Trigonal In2GeS from first principles

This crystal was built from Sc2GeS (R-3m) by replacing Sc by In.

r2SCAN: meta-GGA DFT (our DFT code), gave the structure
HSE06: hybrid DFT (our DFT code), relaxed for itself
PBEsol: plane-wave DFT (our DFT code), relaxed for itself
RPA@r2SCAN: random-phase approximation (VASP), at the r2SCAN geometry

Computing times, on virtual CPUs of a shared AMD EPYC server
Method | k-points | One run
r2SCAN (our DFT code) | 12×12×12 | 58 s on 1 CPU
PBEsol (our DFT code) | 12×12×12 | 43 s on 1 CPU
MS0 (VASP) | 12×12×12 | not given
r2SCAN+SOC (our DFT code) | 12×12×12 | 83 s on 2 CPUs
HSE06 (our DFT code) | 10×10×10 | 47 s on 8 CPUs
RPA@r2SCAN (VASP) | n/a | not given
One run is the wall time to compute the 4-atom cell from scratch, at fixed geometry with those k-points, plus any analysis of its bands, orbitals and charges, which differs between methods. The RPA's time for a cell covers about twenty starts of its program, on the primitive cell and several k-meshes, which count as one run.

The formation energy's elemental references include the S8 molecule. The RPA's numerical error is about 5 meV per atom in a crystal with a clear gap and 15 in one without, or at times three times that, so it doesn't resolve smaller differences. The Fermi velocity is from interpolated bands, which at times puts it 10 to 20% too low. HSE06 tends to make a metal's bands too wide and its moments too large, so a GGA is often nearer to measurement. The density of states is a broadened average over interpolated bands, and can be 20% or more from the value at the Fermi level itself.

The crystal is trigonal (R-3m). Its primitive cell in extended XYZ format, in Å:
4
Lattice="1.9569 3.3894 0 -1.9569 3.3894 0 0 -2.2596 6.7896" pbc="T T T"
S 0 2.26 3.395
In 0 0 5.113
In 0 4.519 1.677
Ge 0 0 0

At 0 K, r2SCAN finds no imaginary vibration at the zone centre.

Property | r2SCAN | HSE06 | PBEsol | RPA@r2SCAN
Formation energy (eV/atom) | −0.199 | −0.108 | −0.155 | −0.182
Volume per atom (Å³) | 22.52 | 22.53 | 22.09 | n/a
Bulk modulus (GPa) | n/a | 61 | 62 | n/a
Density of states at E_F (states/eV per atom) | 0.39 | 0.35 | 0.41 | n/a
Highest phonon at Γ (cm⁻¹) | 175 | 168 | 161 | n/a
Mean Fermi velocity (10⁵ m/s) | 8.2 | 9.3 | 8.4 | n/a

It has no band gap in r2SCAN. It has none in HSE06 either.